Crystal record: CaLaPt2As2 (P-3m1)

CaLaPt2As2 was built from CaLaPd2As2 (P-3m1) by replacing Pd by Pt.

Structure relaxed by r2SCAN in a DFT program. Relaxed separately: the hybrid HSE06, PBEsol and the machine-learned potential SevenNet-0.

Computing times, on virtual CPUs of a shared AMD EPYC server
Method | k-points | One run
r2SCAN | 11×11×5 | 73 s on 1 CPU
PBEsol | 11×11×5 | 37 s on 1 CPU
r2SCAN+rVV10 | 11×11×5 | 35 s on 1 CPU
HSE06 | 9×9×4 | 93 s on 6 CPUs
SevenNet-0 | n/a | under 1 s on 1 CPU
One run is the wall time to compute the 6-atom cell from scratch, at fixed geometry with those k-points, plus any analysis of its bands, orbitals and charges, which differs between methods.

HSE06 tends to make a metal's bands too wide and its moments too large, so a GGA is often nearer to measurement. The density of states is a broadened average over interpolated bands, and can be 20% or more from the value at the Fermi level itself.

The crystal is trigonal (P-3m1). Its primitive cell in POSCAR format:
CaLaPt2As2
1.0
2.1444 3.7142 0
2.1444 -3.7142 0
0 0 -8.2808
Ca As Pt La
1 2 2 1
Direct
0 0 0
0.3333 0.6667 0.7503
0.6667 0.3333 0.2497
0.3333 0.6667 0.2437
0.6667 0.3333 0.7563
0 0 0.5

Property | r2SCAN | HSE06 | PBEsol | SevenNet-0
Formation energy (eV/atom) | −1.318 | −1.347 | −1.156 | −1.173
Volume per atom (Å³) | 21.98 | 21.91 | 21.37 | 22.31
Bulk modulus (GPa) | n/a | n/a | 95 | 74
Density of states at E_F (states/eV per atom) | 0.27 | 0.18 | 0.35 | n/a
Shear modulus (GPa) | n/a | n/a | 38 | 20
Debye temperature from elasticity (K) | n/a | n/a | 244 | 180
Highest phonon at Γ (cm⁻¹) | 217 | 217 | 224 | 179

It has no band gap in r2SCAN, and the states at the Fermi level are mainly As p and Pt d. It has none in HSE06 either.

At 0 K, r2SCAN finds no imaginary vibration at the zone centre.